Monoclinic CuAg2Ni3O6 from first principles

This crystal was built from CuFeO2 (R-3m) by replacing Fe by Ni, then replacing 66.7% of the Cu by Ag in an ordered pattern.

VASP relaxed the cell in r2SCAN, with PBE PAW potentials (O, Ni, Cu, Ag), a 520 eV cutoff, Gaussian smearing of 0.1 eV. That geometry also served for EV93 (VASP). A copy was also relaxed with PBEsol (VASP) and the machine-learned potential CHGNet 0.3.0.

Computing times, on virtual CPUs of a shared Intel Xeon server
Method | k-points | One run
r2SCAN (VASP) | 8×8×6 | not given
PBEsol (VASP) | 8×8×6 | not given
EV93 (VASP) | 8×8×6 | not given
CHGNet 0.3.0 | n/a | under 1 s on 1 CPU
PBEsol+DMFT (w2dynamics) | 8×8×6 | 8.8 min on 16 CPUs
One run is the wall time to compute the 12-atom cell from scratch, at fixed geometry with those k-points, plus any analysis of its bands, orbitals and charges, which differs between methods. DMFT's k-points and times are for primitive cells, which can have fewer atoms, and one run covers its bands and all the iterations of its loop.

r2SCAN tends to overstate a metal's moments. r2SCAN often misses the gap of magnetic compounds like this one. EV93 is Engel and Vosko's GGA, whose exchange was fitted to atoms' potentials and not to energies. The density of states is a broadened average over interpolated bands, and can be 20% or more from the value at the Fermi level itself. The spins were started parallel, and another order may lie lower.

The crystal is monoclinic, C2/m (No. 12), with a = 5.042 Å, b = 8.763 Å, c = 6.178 Å, β = 105.4°. Its sites are O 8j (0.121, 0.162, 0.345), 4i (0.598, 0, 0.312); Ni 4h (0, 0.337, 1/2), 2c (0, 0, 1/2); Ag 4g (0, 0.164, 0); Cu 2b (0, 1/2, 0).

At 0 K, CHGNet 0.3.0 finds almost no stiffness against one strain. Its r2SCAN energy of mixing from CuNiO2 and AgNiO2 in the R-3m structure is +6 meV/atom.

Formation energy (eV/atom): r2SCAN gives −0.868, PBEsol gives −0.682
Spin moment per atom (μB): r2SCAN gives 0.25, PBEsol gives 0.21, EV93 gives 0.25
Volume per atom (Å³): r2SCAN gives 10.96, PBEsol gives 10.76, CHGNet 0.3.0 gives 11.71
Density of states within 0.4 eV of E_F (states/eV per atom): r2SCAN gives 0.34, PBEsol gives 0.49, EV93 gives 0.39

It has no band gap in r2SCAN, and the states at the Fermi level are mainly Ni d and O p. Dynamical mean-field theory (PBEsol+DMFT in w2dynamics; U = 8.9 eV and J = 0.93 eV on Ni d; a static U of 8 eV on O p) describes the paramagnet at 600 K. Such results depend on U and J, and some true Mott insulators stay metals. The paramagnet is a metal whose quasiparticles are damped, so its mass enhancement is rough. It has a mass enhancement of 3.6 and unscreened d moments of up to 1.3 μB.